Relaxed structures: GaAlSe3

One point defect at a time was put into a sheet of GaAlSe3: Al vacancy; Se vacancy (next to 2 Al and 1 Ga); Al-on-Ga antisite. The perfect cell has 60 atoms. Its lattice was held, and the atoms relaxed.

A sheet of GaAlSe3, relaxed in r2SCAN:
60
Lattice="6.2162 11.3641 0 -12.4323 0 0 0 0 20.2885" pbc="T T F"
Se -8.281 1.894 6.552
Se -2.065 1.894 6.552
Se -8.281 5.682 6.552
Se -2.065 5.682 6.552
Se -2.065 9.47 6.552
Se 4.152 9.47 6.552
Se -11.669 0 7.364
Se -5.453 0 7.364
Se -5.453 3.788 7.364
Se 0.764 3.788 7.364
Se -5.453 7.576 7.364
Se 0.764 7.576 7.364
Ga -9.323 0 7.615
Ga -3.107 0 7.615
Ga -9.323 3.788 7.615
Ga -3.107 3.788 7.615
Ga -3.107 7.576 7.615
Ga 3.109 7.576 7.615
Al -6.602 1.894 8.551
Al -0.386 1.894 8.551
Al -6.602 5.682 8.551
Al -0.386 5.682 8.551
Al -6.602 9.47 8.551
Al -0.386 9.47 8.551
Se -8.051 0 9.702
Se -1.835 0 9.702
Se -8.051 3.788 9.702
Se -1.835 3.788 9.702
Se -8.051 7.576 9.702
Se -1.835 7.576 9.702
Se -11.159 1.894 10.587
Se -4.943 1.894 10.587
Se -4.943 5.682 10.587
Se 1.273 5.682 10.587
Se -4.943 9.47 10.587
Se 1.273 9.47 10.587
Al -9.71 0 11.738
Al -3.494 0 11.738
Al -9.71 3.788 11.738
Al -3.494 3.788 11.738
Al -3.494 7.576 11.738
Al 2.722 7.576 11.738
Ga -6.215 1.894 12.673
Ga 0.001 1.894 12.673
Ga -6.215 5.682 12.673
Ga 0.001 5.682 12.673
Ga -6.215 9.47 12.673
Ga 0.001 9.47 12.673
Se -8.561 1.894 12.925
Se -2.345 1.894 12.925
Se -8.561 5.682 12.925
Se -2.345 5.682 12.925
Se -2.345 9.47 12.925
Se 3.872 9.47 12.925
Se -11.389 0 13.737
Se -5.173 0 13.737
Se -5.173 3.788 13.737
Se 1.043 3.788 13.737
Se -5.173 7.576 13.737
Se 1.043 7.576 13.737

A sheet of GaAlSe3, relaxed in PBEsol:
60
Lattice="6.1787 11.3013 0 -12.3574 0 0 0 0 20.2885" pbc="T T F"
Se -8.218 1.884 6.566
Se -2.04 1.884 6.566
Se -8.218 5.651 6.566
Se -2.04 5.651 6.566
Se -2.04 9.418 6.566
Se 4.139 9.418 6.566
Se -11.613 0 7.353
Se -5.434 0 7.353
Se -5.434 3.767 7.353
Se 0.744 3.767 7.353
Se -5.434 7.534 7.353
Se 0.744 7.534 7.353
Ga -9.269 0 7.647
Ga -3.091 0 7.647
Ga -9.269 3.767 7.647
Ga -3.091 3.767 7.647
Ga -3.091 7.534 7.647
Ga 3.088 7.534 7.647
Al -6.571 1.884 8.56
Al -0.392 1.884 8.56
Al -6.571 5.651 8.56
Al -0.392 5.651 8.56
Al -6.571 9.418 8.56
Al -0.392 9.418 8.56
Se -7.99 0 9.729
Se -1.811 0 9.729
Se -7.99 3.767 9.729
Se -1.811 3.767 9.729
Se -7.99 7.534 9.729
Se -1.811 7.534 9.729
Se -11.079 1.884 10.559
Se -4.9 1.884 10.559
Se -4.9 5.651 10.559
Se 1.278 5.651 10.559
Se -4.9 9.418 10.559
Se 1.278 9.418 10.559
Al -9.66 0 11.728
Al -3.482 0 11.728
Al -9.66 3.767 11.728
Al -3.482 3.767 11.728
Al -3.482 7.534 11.728
Al 2.697 7.534 11.728
Ga -6.18 1.884 12.641
Ga -0.001 1.884 12.641
Ga -6.18 5.651 12.641
Ga -0.001 5.651 12.641
Ga -6.18 9.418 12.641
Ga -0.001 9.418 12.641
Se -8.524 1.884 12.936
Se -2.345 1.884 12.936
Se -8.524 5.651 12.936
Se -2.345 5.651 12.936
Se -2.345 9.418 12.936
Se 3.834 9.418 12.936
Se -11.308 0 13.723
Se -5.129 0 13.723
Se -5.129 3.767 13.723
Se 1.05 3.767 13.723
Se -5.129 7.534 13.723
Se 1.05 7.534 13.723

A neutral Al vacancy in a sheet of GaAlSe3, 60-atom cell, spin-polarized, relaxed in r2SCAN:
59
Lattice="6.2162 11.3641 0 -12.4323 0 0 0 0 20.2885" pbc="T T F"
Se -8.274 5.681 6.535
Se -2.058 5.683 6.535
Se -8.296 1.854 6.602
Se -2.027 1.902 6.574
Se -2.08 9.51 6.602
Se 4.189 9.462 6.574
Se -5.4 0 7.338
Se -11.672 0 7.417
Se -5.458 3.77 7.357
Se 0.774 3.799 7.364
Se -5.443 7.565 7.364
Se 0.758 7.595 7.357
Ga -3.065 0 7.622
Ga -9.314 3.788 7.61
Ga -3.112 3.792 7.603
Ga -3.098 7.576 7.61
Ga 3.104 7.572 7.603
Ga -9.344 0 7.756
Al -6.6 5.674 8.534
Al -0.384 5.69 8.534
Al -6.574 1.856 8.555
Al -0.371 1.923 8.609
Al -6.587 9.441 8.609
Al -0.358 9.508 8.555
Se -1.849 0 9.732
Se -8.044 3.79 9.691
Se -1.861 3.817 9.694
Se -8.077 7.547 9.694
Se -1.828 7.574 9.691
Se -7.935 0 9.766
Se -11.198 1.904 10.57
Se -4.921 1.901 10.6
Se -4.952 5.662 10.583
Se 1.264 5.703 10.583
Se -4.982 9.46 10.57
Se 1.295 9.463 10.6
Al -9.753 3.78 11.647
Al -3.537 7.584 11.647
Al -3.474 3.792 11.742
Al 2.742 7.572 11.742
Al -3.474 0 11.758
Ga 0.038 1.86 12.646
Ga -6.178 9.504 12.646
Se -8.596 1.794 12.689
Ga -6.223 1.909 12.669
Ga -6.208 5.705 12.678
Ga 0.009 5.659 12.678
Ga -0.007 9.455 12.669
Se -2.38 9.57 12.689
Se -2.33 1.904 12.945
Se -8.558 5.656 12.914
Se -2.342 5.708 12.914
Se 3.887 9.46 12.945
Se -5.197 0 13.737
Se -5.181 3.797 13.748
Se 1.084 3.762 13.722
Se -5.132 7.602 13.722
Se 1.036 7.567 13.748
Se -11.695 0 14.017

A neutral Se vacancy (next to 2 Al and 1 Ga) in a sheet of GaAlSe3, 60-atom cell, relaxed in r2SCAN:
59
Lattice="6.2162 11.3641 0 -12.4323 0 0 0 0 20.2885" pbc="T T F"
Se -2.091 1.894 6.512
Se -2.074 5.68 6.54
Se 4.142 9.472 6.54
Se -8.221 1.894 6.595
Se -8.259 5.683 6.579
Se -2.042 9.469 6.579
Se -11.639 0.01 7.34
Se 0.794 3.778 7.34
Se -5.437 3.816 7.379
Se -5.448 7.591 7.36
Se 0.769 7.561 7.36
Se 0.779 11.336 7.379
Ga -9.294 0.008 7.628
Ga -3.091 0.004 7.637
Ga -9.294 3.78 7.628
Ga -3.091 3.784 7.637
Ga -3.104 7.576 7.625
Ga 3.113 7.576 7.625
Al -0.42 1.894 8.467
Al -0.408 5.649 8.515
Al -6.624 9.503 8.515
Al -6.482 1.894 8.58
Al -6.579 5.716 8.581
Al -0.363 9.436 8.581
Se -1.791 0.02 9.698
Se -8.037 3.798 9.734
Se -1.791 3.768 9.698
Se -8.046 7.599 9.708
Se -1.83 7.553 9.708
Se -1.82 11.354 9.734
Se -11.009 1.894 10.618
Se -4.953 1.894 10.607
Se -4.917 5.687 10.603
Se 1.234 5.752 10.564
Se -4.982 9.4 10.564
Se 1.299 9.465 10.603
Al -9.793 3.97 11.567
Al -3.577 11.182 11.567
Al -3.613 0.069 11.803
Al -3.613 3.719 11.803
Al -3.454 7.52 11.775
Al 2.762 7.632 11.775
Ga -6.859 1.894 12.598
Ga 0.035 1.894 12.651
Ga -6.173 5.652 12.715
Ga 0.02 5.681 12.703
Ga -6.197 9.471 12.703
Ga 0.043 9.5 12.715
Se -8.54 5.682 12.898
Se -2.324 9.47 12.898
Se -2.311 1.894 12.95
Se -2.329 5.62 12.958
Se 3.887 9.533 12.958
Se -11.255 0.031 13.674
Se -5.261 0.075 13.708
Se -5.261 3.713 13.708
Se 1.177 3.757 13.674
Se -5.149 7.581 13.754
Se 1.067 7.571 13.754

A neutral Se vacancy (next to 2 Al and 1 Ga) in a sheet of GaAlSe3, 60-atom cell, relaxed in PBEsol:
59
Lattice="6.1787 11.3013 0 -12.3574 0 0 0 0 20.2885" pbc="T T F"
Se -8.172 1.884 6.599
Se -2.054 1.884 6.551
Se -2.049 5.645 6.565
Se -8.2 5.655 6.592
Se -2.021 9.414 6.592
Se 4.13 9.424 6.565
Se -11.588 0.009 7.347
Se 0.769 3.758 7.347
Se -5.419 3.8 7.354
Se 0.75 7.517 7.35
Se -5.429 7.551 7.35
Se 0.76 11.268 7.354
Ga -9.245 0.005 7.66
Ga -3.077 0.008 7.679
Ga -9.245 3.762 7.66
Ga -3.077 3.759 7.679
Ga -3.088 7.531 7.66
Ga 3.091 7.537 7.66
Al -0.407 1.884 8.522
Al -0.41 5.626 8.54
Al -6.589 9.443 8.54
Al -6.461 1.884 8.563
Al -6.546 5.682 8.585
Al -0.367 9.386 8.585
Se -1.782 0.015 9.747
Se -1.782 3.752 9.747
Se -1.805 7.517 9.739
Se -7.984 7.551 9.739
Se -7.966 3.771 9.753
Se -1.787 11.298 9.753
Se 1.248 5.72 10.546
Se -4.931 9.348 10.546
Se -10.956 1.884 10.584
Se -4.921 1.884 10.564
Se -4.872 5.659 10.569
Se 1.306 9.409 10.569
Al -9.716 3.924 11.578
Al -3.537 11.145 11.578
Al -3.583 0.065 11.767
Al -3.583 3.702 11.767
Al -3.442 7.486 11.767
Al 2.737 7.582 11.767
Ga -6.834 1.884 12.494
Ga 0.022 1.884 12.623
Ga -6.133 5.62 12.677
Ga 0.019 5.647 12.676
Ga -6.16 9.421 12.676
Ga 0.045 9.448 12.677
Se -8.497 5.648 12.915
Se -2.318 9.421 12.915
Se -2.32 1.884 12.959
Se -2.333 5.585 12.969
Se 3.846 9.483 12.969
Se -11.174 0.037 13.665
Se -5.243 0.105 13.662
Se -5.243 3.662 13.662
Se 1.183 3.73 13.665
Se -5.105 7.535 13.743
Se 1.074 7.533 13.743

A neutral Al-on-Ga antisite in a sheet of GaAlSe3, 60-atom cell, relaxed in r2SCAN:
60
Lattice="6.2162 11.3641 0 -12.4323 0 0 0 0 20.2885" pbc="T T F"
Se -8.284 1.894 6.546
Se -8.282 5.685 6.547
Se -2.066 9.468 6.547
Se -2.066 1.894 6.554
Se -2.066 5.681 6.554
Se 4.151 9.471 6.554
Se -11.671 0 7.364
Se -5.453 0.001 7.364
Se -5.453 3.787 7.364
Se 0.761 3.788 7.364
Se -5.454 7.575 7.365
Se 0.763 7.577 7.365
Ga -3.107 0.001 7.618
Ga -9.325 3.79 7.609
Ga -3.107 3.787 7.618
Ga -3.108 7.575 7.615
Ga 3.109 7.577 7.615
Ga -3.109 11.362 7.609
Al -6.61 1.894 8.545
Al -6.604 5.681 8.549
Al -0.388 9.472 8.549
Al -0.387 1.894 8.553
Al -0.386 5.682 8.554
Al -6.602 9.47 8.554
Se -1.835 0 9.704
Se -8.054 3.79 9.695
Se -1.835 3.788 9.704
Se -8.052 7.575 9.702
Se -1.836 7.577 9.702
Se -1.838 11.362 9.695
Se -11.155 1.894 10.59
Se -4.947 1.894 10.591
Se -4.942 5.678 10.589
Se 1.273 5.682 10.587
Se -4.943 9.47 10.587
Se 1.274 9.474 10.589
Al -9.707 0.003 11.742
Al -3.495 0.001 11.743
Al -9.707 3.785 11.742
Al -3.495 3.787 11.743
Al -3.495 7.574 11.738
Al 2.721 7.578 11.738
Al -6.186 1.894 12.67
Ga 0.006 1.894 12.677
Ga -6.217 5.682 12.673
Ga 0.001 5.681 12.673
Ga -6.215 9.471 12.673
Ga -0.001 9.47 12.673
Se -8.529 1.894 12.9
Se -2.342 1.894 12.928
Se -8.562 5.684 12.924
Se -2.344 5.681 12.927
Se -2.346 9.468 12.924
Se 3.872 9.471 12.927
Se -11.385 -0.001 13.737
Se -5.186 0.006 13.74
Se -5.186 3.782 13.74
Se 1.048 3.789 13.737
Se -5.174 7.574 13.737
Se 1.042 7.578 13.737

A neutral Al-on-Ga antisite in a sheet of GaAlSe3, 60-atom cell, relaxed in PBEsol:
60
Lattice="6.1787 11.3013 0 -12.3574 0 0 0 0 20.2885" pbc="T T F"
Se -8.221 1.884 6.56
Se -2.04 1.884 6.569
Se -2.04 5.65 6.568
Se -8.219 5.653 6.562
Se -2.04 9.416 6.562
Se 4.139 9.419 6.568
Se -11.614 0 7.354
Se -5.434 0 7.352
Se -5.434 3.767 7.352
Se 0.743 3.767 7.354
Se -5.435 7.534 7.355
Se 0.744 7.535 7.355
Ga -9.27 3.769 7.642
Ga -3.091 7.534 7.648
Ga 3.088 7.535 7.648
Ga -3.092 11.3 7.642
Ga -3.091 0 7.651
Ga -3.091 3.767 7.651
Al -6.577 1.884 8.553
Al -0.393 1.884 8.563
Al -6.573 5.649 8.558
Al -0.392 5.651 8.564
Al -6.571 9.417 8.564
Al -0.394 9.419 8.558
Se -1.81 -0.001 9.732
Se -7.992 3.768 9.725
Se -1.81 3.768 9.732
Se -7.99 7.533 9.73
Se -1.811 7.535 9.73
Se -1.813 11.3 9.725
Se -11.076 1.884 10.564
Se -4.896 1.884 10.553
Se -4.899 5.647 10.56
Se 1.279 5.651 10.56
Se -4.9 9.418 10.56
Se 1.279 9.421 10.56
Al -9.659 0.002 11.734
Al -3.482 0.001 11.734
Al -9.659 3.765 11.734
Al -3.482 3.766 11.734
Al -3.483 7.532 11.729
Al 2.696 7.536 11.729
Al -6.153 1.884 12.626
Ga 0.002 1.884 12.646
Ga -6.183 5.65 12.639
Ga -0.002 5.651 12.641
Ga -6.181 9.418 12.641
Ga -0.004 9.419 12.639
Se -8.494 1.884 12.915
Se -2.343 1.884 12.94
Se -8.526 5.653 12.936
Se -2.345 5.65 12.939
Se -2.347 9.416 12.936
Se 3.833 9.418 12.939
Se -5.144 0.008 13.725
Se -5.144 3.76 13.725
Se 1.052 3.769 13.724
Se -5.132 7.531 13.722
Se 1.047 7.537 13.722
Se -5.127 11.299 13.724
